Monoclinic NiPtIn3 from first principles

NiPtIn3 was derived from Pt2In3 (P-3m1) by making a 1 + 1 superlattice of Pt and Au (11-20) planes, then replacing Au by Ni.

Structure relaxed by r2SCAN in the program VASP. Relaxed separately: PBEsol (VASP) and the machine-learned potential PET-OMat-S.

Computing times, on virtual CPUs of a shared AMD EPYC server
Method | k-points | One run
r2SCAN (VASP) | 7×5×4 | not given
r2SCAN (GPAW) | 7×5×4 | 6 min on 8 CPUs
PBEsol (VASP) | 7×5×4 | not given
mBEEF (VASP) | 7×5×4 | not given
PET-OMat-S | n/a | under 1 s on 1 CPU
PBEsol+DMFT (w2dynamics) | 8×6×4 | not given
One run is the wall time to compute the 10-atom cell from scratch, at fixed geometry with those k-points, plus any analysis of its bands, orbitals and charges, which differs between methods. DMFT's k-points and times are for primitive cells, which can have fewer atoms, and one run covers its bands and all the iterations of its loop.

The properties listed below are for a state with no moment on Ni. The density of states is a broadened average over interpolated bands, and can be 20% or more from the value at the Fermi level itself.

data_NiPtIn3
_symmetry_space_group_name_H-M 'P2/m'
_symmetry_Int_Tables_number 10
_cell_length_a 5.422
_cell_length_b 4.502
_cell_length_c 7.813
_cell_angle_alpha 90
_cell_angle_beta 90.24
_cell_angle_gamma 90
loop_
_atom_site_label
_atom_site_fract_x
_atom_site_fract_y
_atom_site_fract_z
In1 0 0 0
In2 0 0.5 0.5
In3 0.6405 0 0.3397
In4 0.344 0.5 0.1739
Ni1 0.141 0 0.3395
Pt1 0.1603 0.5 0.8296

Property | Method and value
Formation energy (eV/atom) | r2SCAN gives −0.388, PBEsol gives −0.327, PET-OMat-S gives −0.299
Volume per atom (Å³) | r2SCAN gives 19.08, PBEsol gives 18.73, PET-OMat-S gives 19.66
Bulk modulus (GPa) | PET-OMat-S gives 97
Density of states at E_F (states/eV per atom) | r2SCAN gives 0.27, PBEsol gives 0.29

It has no band gap in r2SCAN. Dynamical mean-field theory (PBEsol+DMFT in w2dynamics; U = 8.5 eV and J = 0.93 eV on Ni d) describes the paramagnet at 600 K. Such results depend on U and J. The paramagnet is a Fermi liquid. It has a mass enhancement of 1.1 and no large unscreened d moment.

At 0 K, PET-OMat-S finds no imaginary vibration in a supercell of 80 atoms.